Relaxed structures: Ba2Au3Si

One point defect at a time was put into Ba2Au3Si: Ba vacancy (next to 8 Au and 4 Si); Si-on-Au antisite (next to 3 Au); C interstitial. The perfect cell has 24 atoms. Its lattice was held, and the atoms relaxed.

Ba2Au3Si (Pmm2), relaxed in r2SCAN:
{"group": "Pmm2", "cell": {"a": 4.55, "b": 4.591, "c": 8.005}, "sites": [["Au", "1c", 0.5, 0, 0.1212], ["Au", "1d", 0.5, 0.5, 0.3333], ["Au", "1d", 0.5, 0.5, 0.6938], ["Ba", "1a", 0, 0, 0.4935], ["Ba", "1b", 0, 0.5, 0.0013], ["Si", "1c", 0.5, 0, 0.8076]]}

A neutral Ba vacancy (next to 8 Au and 4 Si) in Ba2Au3Si (Pmm2), 24-atom cell, relaxed in r2SCAN:
{"group": "Fmm2", "cell": {"a": 9.182, "b": 18.198, "c": 16.009}, "sites": [["Au", "8c", 0, 0.1222, 0.6667], ["Au", "8c", 0, 0.1223, 0.3477], ["Au", "8c", 0, 0.1226, 0.8511], ["Au", "8c", 0, 0.1278, 0.1655], ["Au", "16e", 0.246, 0.1251, 0.0583], ["Ba", "4a", 0, 0, 0.5021], ["Ba", "8b", 0.25, 0.25, 0.2469], ["Ba", "8c", 0, 0.25, 0.5018], ["Ba", "8d", 0.2478, 0, 0.2451], ["Si", "16e", 0.2496, 0.1267, 0.9038]]}

A neutral Ba vacancy (next to 8 Au and 4 Si) in Ba2Au3Si (Pmm2), 24-atom cell, relaxed in PBEsol:
{"group": "Fmm2", "cell": {"a": 9.094, "b": 17.807, "c": 15.819}, "sites": [["Au", "8c", 0, 0.1217, 0.3459], ["Au", "8c", 0, 0.1222, 0.8481], ["Au", "8c", 0, 0.123, 0.6672], ["Au", "8c", 0, 0.1282, 0.1657], ["Au", "16e", 0.2468, 0.1251, 0.0603], ["Ba", "4a", 0, 0, 0.5032], ["Ba", "8b", 0.25, 0.25, 0.2465], ["Ba", "8c", 0, 0.2499, 0.002], ["Ba", "8d", 0.247, 0, 0.2423], ["Si", "16e", 0.2486, 0.1245, 0.9052]]}

A neutral Si-on-Au antisite (next to 3 Au) in Ba2Au3Si (Pmm2), 24-atom cell, relaxed in r2SCAN:
{"group": "Fmm2", "cell": {"a": 9.182, "b": 18.198, "c": 16.009}, "sites": [["Au", "4a", 0, 0, 0.4554], ["Au", "4a", 0, 0, 0.7918], ["Au", "4a", 0, 0, 0.9787], ["Au", "8b", 0.25, 0.25, 0.1844], ["Au", "8c", 0, 0.2482, 0.79], ["Au", "8c", 0, 0.2496, 0.4705], ["Au", "8d", 0.2176, 0, 0.1943], ["Ba", "8c", 0, 0.1198, 0.6234], ["Ba", "8c", 0, 0.1292, 0.1241], ["Ba", "16e", 0.2492, 0.1246, 0.871], ["Si", "4a", 0, 0, 0.2952], ["Si", "8b", 0.25, 0.25, 0.0277], ["Si", "8d", 0.2428, 0, 0.5339]]}

A neutral Si-on-Au antisite (next to 3 Au) in Ba2Au3Si (Pmm2), 24-atom cell, relaxed in PBEsol:
{"group": "Fmm2", "cell": {"a": 9.094, "b": 17.807, "c": 15.819}, "sites": [["Au", "4a", 0, 0, 0.4551], ["Au", "4a", 0, 0, 0.7914], ["Au", "4a", 0, 0, 0.9754], ["Au", "8b", 0.25, 0.25, 0.1859], ["Au", "8c", 0, 0.2495, 0.4689], ["Au", "8c", 0, 0.2495, 0.7902], ["Au", "8d", 0.2222, 0, 0.1958], ["Ba", "8c", 0, 0.1205, 0.6243], ["Ba", "8c", 0, 0.1285, 0.1242], ["Ba", "16e", 0.2483, 0.1248, 0.87], ["Si", "4a", 0, 0, 0.2947], ["Si", "8b", 0.25, 0.25, 0.0287], ["Si", "8d", 0.243, 0, 0.5344]]}

A neutral C interstitial in Ba2Au3Si (Pmm2), 24-atom cell, relaxed in r2SCAN:
{"group": "Fmm2", "cell": {"a": 9.182, "b": 18.198, "c": 16.009}, "sites": [["Au", "8c", 0, 0.1265, 0.8083], ["Au", "8c", 0, 0.1295, 0.3097], ["Au", "16e", 0.2484, 0.1263, 0.9141], ["Au", "16e", 0.2487, 0.1261, 0.0916], ["Ba", "4a", 0, 0, 0.4791], ["Ba", "4a", 0, 0, 0.9952], ["Ba", "8b", 0.25, 0.25, 0.2456], ["Ba", "8c", 0, 0.2466, 0.4952], ["Ba", "8d", 0.2399, 0, 0.2494], ["C", "4a", 0, 0, 0.6543], ["Si", "8c", 0, 0.0988, 0.6514], ["Si", "8c", 0, 0.1327, 0.1537]]}

A neutral C interstitial in Ba2Au3Si (Pmm2), 24-atom cell, relaxed in PBEsol:
{"group": "Fmm2", "cell": {"a": 9.094, "b": 17.807, "c": 15.819}, "sites": [["Au", "8c", 0, 0.127, 0.8094], ["Au", "8c", 0, 0.1294, 0.3106], ["Au", "16e", 0.2485, 0.1268, 0.9137], ["Au", "16e", 0.2488, 0.1263, 0.0904], ["Ba", "4a", 0, 0, 0.4803], ["Ba", "4a", 0, 0, 0.9936], ["Ba", "8b", 0.25, 0.25, 0.2455], ["Ba", "8c", 0, 0.2474, 0.4946], ["Ba", "8d", 0.2405, 0, 0.2498], ["C", "4a", 0, 0, 0.6552], ["Si", "8c", 0, 0.1013, 0.6522], ["Si", "8c", 0, 0.1308, 0.154]]}
